Relaxed structures: Ga5AlP5As

In Ga5AlP5As, one P atom in 10 (site 5 of 5) was replaced by Si or Te. All runs used one cell of 24 atoms, in which the atoms and the lattice relaxed.

Ga5AlP5As (started in P1), relaxed in HSE06:
{"group": "Cm", "cell": {"a": 20.174, "b": 3.882, "c": 6.838, "beta": 109.17}, "sites": [["Al", "2a", 0.1898, 0, 0.7019], ["As", "2a", 0.0201, 0, 0.1747], ["Ga", "2a", 0.0205, 0.5, 0.6909], ["Ga", "2a", 0.1496, 0, 0.3115], ["Ga", "2a", 0.3109, 0.5, 0.3038], ["Ga", "2a", 0.354, 0.5, 0.6902], ["Ga", "2a", 0.4762, 0, 0.31], ["P", "2a", 0.1469, 0.5, 0.8273], ["P", "2a", 0.186, 0.5, 0.1693], ["P", "2a", 0.3151, 0, 0.8303], ["P", "2a", 0.3517, 0, 0.1723], ["P", "2a", 0.4794, 0.5, 0.8177]]}

Si substituting for P (site 5 of 5) in Ga5AlP5As (P1), 1 in 10, relaxed in r2SCAN:
24
Lattice="-0.0031 -7.7199 -0.0065 -2.2551 3.8644 6.4797 -10.1215 -1.934 0.0103" pbc="T T T"
P -6.757 -7.709 1.115
P -3.347 -5.788 1.113
P -6.78 -3.876 1.111
Si -3.32 -1.93 1.12
P -10.108 -5.797 1.183
P -10.083 -1.925 1.2
Al -4.542 -3.874 1.946
Ga -7.894 -5.799 2.014
Ga -1.112 -5.789 2.002
Ga -7.851 -1.924 2.024
Ga -1.1 -1.924 1.993
Al -4.525 0.015 1.954
Ga -11.164 -3.863 4.448
Ga -4.592 -3.872 4.446
Ga -4.591 0.015 4.445
Ga -7.869 -5.791 4.496
Ga -7.865 -1.93 4.514
Ga -11.202 -0.001 4.473
As -2.281 -3.847 5.348
As -2.284 -0.007 5.343
P -8.986 -3.859 5.384
P -5.644 -1.927 5.387
P -9 -0.001 5.373
P -5.66 1.928 5.373

Si substituting for P (site 5 of 5) in Ga5AlP5As (P1), 1 in 10, relaxed in PBEsol (doubtful: it relaxed to a cell whose proportions differ from the given one's by over 8%):
24
Lattice="-0.0035 -7.6908 -0.0066 -2.2493 3.8499 6.4701 -10.0915 -1.9272 0.012" pbc="T T T"
P -6.736 -7.679 1.115
P -3.334 -5.766 1.112
P -6.762 -3.863 1.11
Si -3.306 -1.924 1.121
P -10.077 -5.778 1.185
P -10.049 -1.918 1.203
Al -4.529 -3.86 1.945
Ga -7.869 -5.78 2.013
Ga -1.109 -5.768 1.999
Ga -7.822 -1.916 2.024
Ga -1.09 -1.917 1.989
Al -4.508 0.015 1.955
Ga -4.586 -3.858 4.439
Ga -11.13 -3.848 4.44
Ga -4.586 0.016 4.439
Ga -7.849 -5.769 4.489
Ga -7.843 -1.923 4.508
Ga -11.17 0 4.466
As -2.281 -3.831 5.338
As -2.283 -0.008 5.332
P -8.96 -3.845 5.375
P -5.63 -1.919 5.378
P -8.975 0 5.363
P -5.647 1.922 5.366

Si substituting for P (site 5 of 5) in Ga5AlP5As (P1), 1 in 10, relaxed in HSE06:
24
Lattice="-0.0063 -7.7448 -0.0061 -2.2532 3.8756 6.4862 -10.1526 -1.9444 -0.0006" pbc="T T T"
P -6.775 -7.738 1.103
P -3.361 -5.809 1.108
P -6.798 -3.893 1.099
Si -3.325 -1.941 1.116
P -10.139 -5.823 1.168
P -10.11 -1.935 1.184
Al -4.56 -3.89 1.936
Al -4.54 0.015 1.945
Ga -7.917 -5.823 2.001
Ga -1.116 -5.809 1.998
Ga -7.871 -1.933 2.011
Ga -1.096 -1.929 1.991
Ga -7.894 -5.813 4.498
Ga -11.194 -3.879 4.451
Ga -4.6 -3.885 4.455
Ga -7.886 -1.94 4.516
Ga -11.231 -0.005 4.475
Ga -4.598 0.011 4.455
P -9.008 -3.874 5.387
As -2.283 -3.859 5.358
P -5.66 -1.935 5.395
P -9.021 -0.005 5.376
As -2.285 -0.007 5.353
P -5.678 1.934 5.376

Te substituting for P (site 5 of 5) in Ga5AlP5As (P1), 1 in 10, relaxed in r2SCAN:
24
Lattice="-0.0013 -7.8015 -0.0008 -2.2496 3.9011 6.5482 -10.1467 -1.9521 -0.0073" pbc="T T T"
P -6.802 -7.788 1.118
P -3.364 -5.848 1.114
P -6.84 -3.92 1.095
P -10.15 -5.881 1.163
Te -3.361 -1.952 1.2
P -10.102 -1.921 1.195
Ga -7.941 -5.867 2.006
Al -4.666 -4.093 2.033
Ga -7.863 -1.941 2.047
Al -4.639 0.191 2.042
Ga -1.124 -5.852 2.052
Ga -0.832 -1.948 2.161
Ga -7.919 -5.851 4.481
Ga -4.562 -3.864 4.483
Ga -7.874 -1.95 4.543
Ga -11.206 0.001 4.503
Ga -4.566 -0.041 4.484
Ga -11.176 -3.901 4.578
P -5.646 1.948 5.15
P -8.969 -3.901 5.434
As -2.257 -3.903 5.401
P -5.648 -1.952 5.419
P -8.996 0 5.399
As -2.268 0.007 5.381

Te substituting for P (site 5 of 5) in Ga5AlP5As (P1), 1 in 10, relaxed in PBEsol (doubtful: it relaxed to a cell whose proportions differ from the given one's by over 8%):
24
Lattice="-0.0022 -7.7736 -0.0023 -2.2426 3.8882 6.5342 -10.1118 -1.9462 -0.0058" pbc="T T T"
P -6.782 -7.759 1.109
P -3.343 -5.826 1.104
P -6.824 -3.905 1.087
P -10.117 -5.861 1.166
P -10.065 -1.912 1.198
Te -3.354 -1.948 1.197
Ga -7.91 -5.846 2
Ga -1.122 -5.831 2.046
Al -4.661 -4.095 2.036
Ga -7.832 -1.933 2.042
Al -4.627 0.204 2.045
Ga -0.829 -1.938 2.158
Ga -7.893 -5.83 4.469
Ga -4.545 -3.847 4.48
Ga -7.85 -1.944 4.528
Ga -11.163 0 4.49
Ga -4.551 -0.044 4.482
Ga -11.14 -3.888 4.569
P -5.628 1.942 5.152
P -8.938 -3.888 5.415
As -2.249 -3.891 5.388
P -5.632 -1.947 5.402
P -8.963 -0.001 5.381
As -2.26 0.009 5.369

Te substituting for P (site 5 of 5) in Ga5AlP5As (P1), 1 in 10, relaxed in HSE06:
24
Lattice="0 -7.8164 -0.0005 -2.2556 3.9087 6.5611 -10.1671 -1.9541 -0.0062" pbc="T T T"
P -6.812 -7.803 1.11
P -3.373 -5.86 1.108
P -6.85 -3.928 1.09
P -10.17 -5.891 1.157
Te -3.38 -1.956 1.192
P -10.122 -1.924 1.187
Ga -7.951 -5.879 2.004
Ga -1.126 -5.865 2.049
Al -4.679 -4.107 2.037
Ga -7.875 -1.945 2.045
Al -4.654 0.198 2.046
Ga -0.838 -1.952 2.154
Ga -7.934 -5.861 4.497
Ga -4.569 -3.868 4.5
Ga -11.226 0.003 4.518
Ga -4.575 -0.039 4.5
Ga -11.199 -3.907 4.59
Ga -7.891 -1.951 4.557
P -5.658 1.955 5.185
As -2.258 -3.911 5.419
P -5.661 -1.954 5.439
P -9.012 0.002 5.42
As -2.271 0.008 5.399
P -8.986 -3.906 5.45
